RbCl2F (P4/mmm)

The starting structure is a calculated one from the Open Quantum Materials Database.

Our DFT code relaxed the cell in HSE06, with our DFT code's soft PAW datasets, plane waves to 420 eV, Gaussian smearing of 0.02 eV. A copy was also relaxed with r2SCAN (our DFT code), the machine-learned potential PET-MAD-S 1.6 and SCAN (GPAW).

Computing times, on virtual CPUs of a shared AMD EPYC server
Method | k-points | One run
HSE06 (our DFT code) | 8×8×5 | 37 s on 2 CPUs
HSE06 (VASP) | 4×4×3 | not given
r2SCAN (our DFT code) | 8×8×5 | 24 s on 1 CPU
SCAN (GPAW) | 8×8×5 | not given
B3LYP (our DFT code) | 4×4×3 | 22 s on 1 CPU
PET-MAD-S 1.6 | n/a | under 1 s on 1 CPU
One run is the wall time to compute the 4-atom cell from scratch, at fixed geometry with those k-points, plus any analysis of its bands, orbitals and charges, which differs between methods. Semilocal runs correct the energies, forces and stresses of HSE06 (VASP) and B3LYP (our DFT code) for a coarse k-mesh, and a single run's time leaves them out.

Tetragonal, P4/mmm (No. 123), with a = 3.992 Å, c = 7.008 Å
F 1c (1/2, 1/2, 0)
Cl 2h (1/2, 1/2, 0.355)
Rb 1a (0, 0, 0)

Rb has 4 F at 2.82 Å.

At 0 K, HSE06 finds no imaginary vibration at the zone centre, though PBEsol in our DFT code finds almost no stiffness against one strain.

Band gap (eV): HSE06 gives 4.16, r2SCAN gives 2.73, SCAN gives 2.66
Formation energy (eV/atom): HSE06 gives −1.399, r2SCAN gives −1.537, PET-MAD-S 1.6 gives −1.552
Volume per atom (Å³): HSE06 gives 27.92, r2SCAN gives 26.96, PET-MAD-S 1.6 gives 26.92, SCAN gives 26.52
Bulk modulus (GPa): PET-MAD-S 1.6 gives 22
Harmonic-mean electron mass (m_e): r2SCAN gives 0.545, SCAN gives 0.520
Shear modulus (GPa): PET-MAD-S 1.6 gives 6
Highest TO phonon at Γ (cm⁻¹): HSE06 gives 497, r2SCAN gives 447, PET-MAD-S 1.6 gives 470

In HSE06 the gap is indirect. LDA in the program GPAW disagrees on the volume per atom, giving 24.32 Å³.